Relaxed structures: ScInN2

One point defect at a time was put into ScInN2: Sc vacancy (site 2 of 3); In vacancy (site 3 of 3); N interstitial. The perfect cell has 24 atoms. Its lattice was held, and the atoms relaxed.

ScInN2 (Pm), relaxed in r2SCAN (VASP):
{"group": "Pm", "cell": {"a": 4.592, "b": 4.591, "c": 7.262, "beta": 108.43}, "sites": [["In", "1a", 0.9989, 0, 0.9978], ["In", "1b", 0.1682, 0.5, 0.3364], ["In", "1b", 0.5007, 0.5, 0.0014], ["N", "1a", 0.1695, 0, 0.3389], ["N", "1a", 0.5, 0, 0], ["N", "1a", 0.8276, 0, 0.6553], ["N", "1b", 0.3347, 0.5, 0.6694], ["N", "1b", 0.6702, 0.5, 0.3403], ["N", "1b", 0.9991, 0.5, 0.9982], ["Sc", "1a", 0.3325, 0, 0.665], ["Sc", "1a", 0.6667, 0, 0.3332], ["Sc", "1b", 0.832, 0.5, 0.6641]]}

ScInN2 (started in Pm), relaxed in PBEsol (Quantum ESPRESSO) (doubtful: it relaxed to a cell whose proportions differ from the given one's by over 8%):
{"group": "Amm2", "cell": {"a": 4.566, "b": 4.567, "c": 13.699}, "sites": [["In", "2a", 0, 0, 0.9985], ["In", "2b", 0.5, 0, 0.1685], ["In", "2b", 0.5, 0, 0.501], ["N", "2a", 0, 0, 0.1701], ["N", "2a", 0, 0, 0.5], ["N", "2a", 0, 0, 0.8266], ["N", "2b", 0.5, 0, 0.335], ["N", "2b", 0.5, 0, 0.671], ["N", "2b", 0.5, 0, 0.9989], ["Sc", "2a", 0, 0, 0.3322], ["Sc", "2a", 0, 0, 0.6667], ["Sc", "2b", 0.5, 0, 0.8316]]}

A neutral Sc vacancy (site 2 of 3) in ScInN2 (Pm), 24-atom cell, spin-polarized, relaxed in r2SCAN (VASP):
23
Lattice="-4.5914 4.5923 0 4.5914 4.5923 0 0 -2.2962 -6.8898" pbc="T T T"
N 0 -0.001 -6.859
N 0 4.59 -6.7
N 0 6.899 -4.665
Sc 0 -0.027 -4.589
N -2.3 4.595 -4.597
N 2.3 4.595 -4.597
Sc -2.325 2.302 -4.532
N 0 2.291 -4.538
Sc 2.325 2.302 -4.532
Sc 0 4.642 -4.515
N 0 0.127 -2.328
N -2.168 2.295 -2.345
Sc 0 2.29 -2.288
N 2.168 2.295 -2.345
N 0 4.45 -2.296
In -2.294 4.591 -2.328
In 2.294 4.591 -2.328
In -2.246 6.887 -0.059
In 2.246 6.887 -0.059
In 0 9.138 -0.066
N -2.287 4.592 -0.017
In 0 4.627 0
N 2.287 4.592 -0.017

A neutral Sc vacancy (site 2 of 3) in ScInN2 (Pm), 24-atom cell, spin-polarized, relaxed in PBEsol (Quantum ESPRESSO) (doubtful):
23
Lattice="-4.5656 4.5669 0 4.5656 4.5669 0 0 -2.2835 -6.8497" pbc="T T T"
N 0 0.011 -6.82
N 0 4.55 -6.656
Sc 0 -0.026 -4.551
N -2.287 4.572 -4.579
N 2.287 4.572 -4.579
N 0 6.862 -4.632
Sc -2.317 2.29 -4.492
N 0 2.273 -4.502
Sc 2.317 2.29 -4.492
Sc 0 4.619 -4.474
N 0 0.131 -2.321
N -2.153 2.282 -2.345
Sc 0 2.279 -2.273
N 2.153 2.282 -2.345
N 0 4.421 -2.299
In -2.282 4.565 -2.32
In 2.282 4.565 -2.32
In -2.233 6.848 -0.068
In 2.233 6.848 -0.068
In 0 9.091 -0.052
N -2.274 4.566 -0.013
In 0 4.597 0.001
N 2.274 4.566 -0.013

A neutral N interstitial in ScInN2 (Pm), 24-atom cell, relaxed in r2SCAN (VASP):
25
Lattice="-4.5914 4.5923 0 4.5914 4.5923 0 0 -2.2962 -6.8898" pbc="T T T"
N -2.34 2.334 -6.869
N -0.011 4.626 -6.875
In -0.049 2.369 -6.823
N 2.173 2.357 -6.755
In -0.018 6.91 -6.631
Sc -0.047 0.091 -4.766
N -2.268 4.636 -4.659
Sc 2.252 2.334 -4.554
Sc -0.052 4.618 -4.589
N 2.291 4.652 -4.58
Sc -2.307 2.366 -4.541
N -0.08 2.366 -4.501
N -0.062 6.92 -4.484
N 0.399 0.053 -2.751
Sc -0.035 2.236 -2.295
N -2.334 2.348 -2.338
N 2.261 2.35 -2.321
In -2.141 4.642 -2.288
N -0.037 4.648 -2.313
In 2.062 4.647 -2.307
Sc -0.032 7.055 -2.292
N -0.499 0.059 -1.782
N -0.026 2.367 -0.023
In 2.288 2.373 -0.023
In 2.26 6.913 -0.017

A neutral N interstitial in ScInN2 (Pm), 24-atom cell, relaxed in PBEsol (Quantum ESPRESSO) (doubtful: it relaxed to a cell whose proportions differ from the given one's by over 8%):
25
Lattice="-4.5656 4.5669 0 4.5656 4.5669 0 0 -2.2835 -6.8497" pbc="T T T"
N -2.328 2.321 -6.825
In -0.049 2.356 -6.775
N -0.009 4.6 -6.836
N 2.163 2.344 -6.708
In -0.014 6.871 -6.579
Sc -0.052 0.094 -4.743
N -2.258 4.609 -4.632
Sc -0.053 4.59 -4.558
N 2.278 4.627 -4.558
Sc 2.246 2.319 -4.522
Sc -2.292 2.355 -4.509
N -0.088 2.354 -4.463
N -0.07 6.879 -4.439
N 0.391 0.056 -2.741
Sc -0.034 2.225 -2.288
N -2.32 2.336 -2.337
N 2.248 2.337 -2.32
In -2.128 4.616 -2.274
N -0.036 4.621 -2.307
In 2.05 4.622 -2.3
Sc -0.03 7.015 -2.282
N -0.495 0.056 -1.768
N -0.022 2.354 -0.029
In 2.278 2.362 -0.029
In 2.251 6.872 -0.022
